Crystal record: RePtSb (F-43m)

RePtSb was derived from MnPtSb (F-43m) by replacing Mn by Re.

GPAW relaxed the cell in PBEsol, with GPAW's PBE PAW data sets, plane waves to 550 eV, Gaussian smearing of 0.1 eV. A copy was also relaxed with the machine-learned potential SevenNet-0 and AM05 (VASP).

Computing times, on virtual CPUs of a shared Intel Xeon server
Method | k-points | One run
PBEsol (GPAW) | 10×10×10 | 2 min on 2 CPUs
AM05 (VASP) | 10×10×10 | not given
SevenNet-0 | n/a | under 1 s on 1 CPU
One run is the wall time to compute the 3-atom cell from scratch, at fixed geometry with those k-points, plus any analysis of its bands, orbitals and charges, which differs between methods.

A machine-learned potential finds that this structure, once disturbed, distorts and gains at least 463 meV per atom. The Fermi velocity is from interpolated bands, which at times puts it 10 to 20% too low. The density of states is a broadened average over interpolated bands, and can be 20% or more from the value at the Fermi level itself. The spins were started parallel, and another order may lie lower.

The crystal is cubic (F-43m). Its primitive cell in extended XYZ format, in Å:
3
Lattice="0 3.0764 3.0764 3.0764 0 3.0764 3.0764 3.0764 0" pbc="T T T"
Re 3.076 3.076 3.076
Sb 0 0 0
Pt 1.538 1.538 1.538

Property | Method and value
Formation energy (eV/atom) | PBEsol gives 0.801, SevenNet-0 gives 0.500, AM05 gives 0.803
Spin moment per atom (μB) | PBEsol gives 0.47, AM05 gives 0.40
Volume per atom (Å³) | PBEsol gives 19.41, SevenNet-0 gives 19.52, AM05 gives 19.28
Density of states at E_F (states/eV per atom) | PBEsol gives 1.49, AM05 gives 1.54
Highest phonon at Γ (cm⁻¹) | PBEsol gives 159, SevenNet-0 gives 159, AM05 gives 160
Mean Fermi velocity (10⁵ m/s) | PBEsol gives 2.7, AM05 gives 2.6

It has no band gap in PBEsol, and the states at the Fermi level are mainly Re d and Pt d. Local-orbital LDA in the program SIESTA disagrees on the spin moment per atom, giving 0.24 μB.

At 0 K, PBEsol finds no imaginary vibration at the zone centre, though PBEsol in the program VASP finds it unstable against strain. In PBEsol it is unstable against its elements.